Relaxed structures: SnGe2Si5

One point defect at a time was put into SnGe2Si5: Si vacancy (next to 2 Ge and 2 Si); Ge vacancy (site 1 of 2); Ge vacancy (site 2 of 2). The perfect cell has 32 atoms. Its lattice was held, and the atoms relaxed.

A neutral Si vacancy (next to 2 Ge and 2 Si) in SnGe2Si5 (Pmm2), 32-atom cell, relaxed in r2SCAN:
{"group": "Fmm2", "cell": {"a": 7.965, "b": 15.914, "c": 22.6}, "sites": [["Ge", "8b", 0.25, 0.25, 0.4373], ["Ge", "8c", 0, 0.1239, 0.0564], ["Ge", "8c", 0, 0.1244, 0.5574], ["Ge", "8d", 0.2404, 0, 0.4305], ["Si", "4a", 0, 0, 0.1177], ["Si", "4a", 0, 0, 0.6187], ["Si", "4a", 0, 0, 0.876], ["Si", "8c", 0, 0.1245, 0.8172], ["Si", "8c", 0, 0.126, 0.3205], ["Si", "8c", 0, 0.2494, 0.8767], ["Si", "8c", 0, 0.25, 0.6178], ["Si", "16e", 0.2462, 0.1244, 0.262], ["Si", "16e", 0.2478, 0.1224, 0.4951], ["Sn", "8b", 0.25, 0.25, 0.1891], ["Sn", "8d", 0.2491, 0, 0.1891]]}

A neutral Si vacancy (next to 2 Ge and 2 Si) in SnGe2Si5 (Pmm2), 32-atom cell, relaxed in PBEsol:
{"group": "Fmm2", "cell": {"a": 7.953, "b": 15.889, "c": 22.539}, "sites": [["Ge", "8b", 0.25, 0.25, 0.4373], ["Ge", "8c", 0, 0.1229, 0.0554], ["Ge", "8c", 0, 0.1245, 0.5573], ["Ge", "8d", 0.2286, 0, 0.4269], ["Si", "4a", 0, 0, 0.1178], ["Si", "4a", 0, 0, 0.6188], ["Si", "4a", 0, 0, 0.877], ["Si", "8c", 0, 0.1217, 0.3237], ["Si", "8c", 0, 0.1241, 0.8172], ["Si", "8c", 0, 0.2494, 0.1176], ["Si", "8c", 0, 0.2496, 0.8765], ["Si", "16e", 0.2444, 0.1241, 0.263], ["Si", "16e", 0.2466, 0.1213, 0.4942], ["Sn", "8b", 0.25, 0.25, 0.1895], ["Sn", "8d", 0.2493, 0, 0.1895]]}

A neutral Ge vacancy (site 1 of 2) in SnGe2Si5 (Pmm2), 32-atom cell, spin-polarized, relaxed in r2SCAN:
31
Lattice="0 -7.9648 0 7.957 -3.9824 0 0 3.9824 11.3002" pbc="T T T"
Si 0.123 -5.93 1.24
Si 3.96 -5.93 1.24
Si 0.112 -1.94 1.247
Si 3.973 -1.936 1.241
Si 0.63 -3.944 2.517
Si 3.462 -3.938 2.512
Si 4.124 -7.923 2.564
Si 7.917 -3.94 2.559
Sn 6.333 -7.909 4.082
Sn 5.716 -3.916 4.082
Sn 2.039 -0.021 4.151
Sn 2.007 -5.36 5.594
Si 6.063 -5.905 5.676
Si 2.041 -2.229 5.747
Si 5.998 -1.923 5.703
Ge 4.131 -5.893 7.105
Ge 0.058 -1.904 7.087
Ge 4.024 -1.911 7.09
Si 7.89 -1.9 7.115
Si 7.922 -7.905 8.442
Si 4.112 -3.907 8.459
Si 0.061 0.11 8.46
Si 4.018 0.078 8.482
Ge 2.036 -3.935 9.699
Ge 2.035 0.076 9.846
Ge 6.032 -3.905 9.897
Ge 6.012 0.071 9.9
Si 2.038 -2.002 11.126
Si 2.041 2.12 11.153
Si 6.024 -5.906 11.28
Si 6.02 -1.927 11.287

A neutral Ge vacancy (site 1 of 2) in SnGe2Si5 (Pmm2), 32-atom cell, spin-polarized, relaxed in PBEsol:
31
Lattice="0 -7.9529 0 7.9446 -3.9764 0 0 3.9764 11.2693" pbc="T T T"
Si 6.01 -5.9 0.004
Si 0.128 -5.914 1.262
Si 3.951 -5.912 1.259
Si 0.113 -1.959 1.273
Si 3.97 -1.948 1.261
Si 4.105 -7.912 2.567
Si 0.674 -3.951 2.573
Si 3.421 -3.936 2.559
Si 7.917 -3.939 2.563
Sn 6.322 -7.898 4.055
Sn 5.706 -3.908 4.056
Sn 2.036 -0.022 4.181
Sn 1.993 -5.276 5.443
Si 6.051 -5.896 5.679
Si 2.039 -2.262 5.655
Si 5.989 -1.92 5.707
Ge 4.075 -5.885 7.044
Ge 0.086 -1.898 7.049
Ge 3.99 -1.905 7.053
Si 7.918 -1.896 7.06
Si 7.917 -7.897 8.404
Si 4.098 -3.905 8.423
Si 0.065 0.115 8.428
Si 4.009 0.083 8.454
Ge 2.032 -3.932 9.676
Ge 2.031 0.074 9.829
Ge 6.02 -3.898 9.866
Ge 6.009 0.071 9.872
Si 2.035 -2 11.111
Si 2.038 2.112 11.144
Si 6.02 -5.896 11.265

A neutral Ge vacancy (site 2 of 2) in SnGe2Si5 (Pmm2), 32-atom cell, relaxed in r2SCAN:
31
Lattice="0 -7.9648 0 7.957 -3.9824 0 0 3.9824 11.3002" pbc="T T T"
Si 3.914 -5.976 1.228
Si 3.914 -1.99 1.228
Si 7.884 -9.956 1.256
Si 7.884 -5.975 1.256
Si 3.9 -7.965 2.543
Si 3.911 -3.983 2.54
Si 7.885 -7.965 2.571
Si 7.885 -3.983 2.568
Sn 5.897 -7.965 4.183
Sn 1.914 -3.983 4.188
Sn 5.887 -3.983 4.182
Sn 1.92 0 4.181
Si 1.88 -5.982 5.805
Si 5.908 -5.972 5.804
Si 1.88 -1.984 5.805
Si 5.908 -1.993 5.804
Ge 3.892 -5.975 7.134
Ge 3.892 -1.991 7.134
Ge 7.87 -5.95 7.213
Ge 7.87 -2.016 7.213
Si 7.88 -7.965 8.504
Si 3.938 -3.983 8.497
Si 3.865 0 8.514
Ge 6.014 -3.983 9.75
Ge 1.924 -3.983 9.867
Si 1.928 0 9.858
Ge 5.893 0 9.881
Si 5.919 -5.941 11.191
Si 1.902 -1.956 11.195
Si 5.919 -2.025 11.191
Si 1.902 1.955 11.195

A neutral Ge vacancy (site 2 of 2) in SnGe2Si5 (Pmm2), 32-atom cell, relaxed in PBEsol:
31
Lattice="0 -7.9529 0 7.9446 -3.9764 0 0 3.9764 11.2693" pbc="T T T"
Si 7.873 -9.942 1.246
Si 3.906 -5.967 1.21
Si 7.873 -5.965 1.246
Si 3.906 -1.987 1.21
Si 3.903 -7.953 2.533
Si 3.897 -3.977 2.529
Si 7.873 -7.953 2.557
Si 7.873 -3.977 2.556
Sn 5.902 -7.953 4.19
Sn 1.897 -3.977 4.195
Sn 5.873 -3.977 4.171
Sn 1.922 0 4.17
Si 1.855 -5.984 5.81
Si 5.923 -5.953 5.809
Si 1.855 -1.97 5.81
Si 5.923 -2.001 5.809
Ge 3.887 -5.967 7.107
Ge 3.887 -1.987 7.107
Ge 7.859 -5.829 7.287
Ge 7.859 -2.125 7.287
Si 7.868 -7.953 8.443
Si 3.932 -3.977 8.472
Si 3.857 0 8.491
Ge 6.052 -3.977 9.67
Ge 1.91 -3.977 9.837
Si 1.866 0 9.769
Ge 5.893 0 9.848
Si 5.916 -5.924 11.144
Si 5.916 -2.03 11.144
Si 1.893 -1.941 11.146
Si 1.893 1.94 11.146
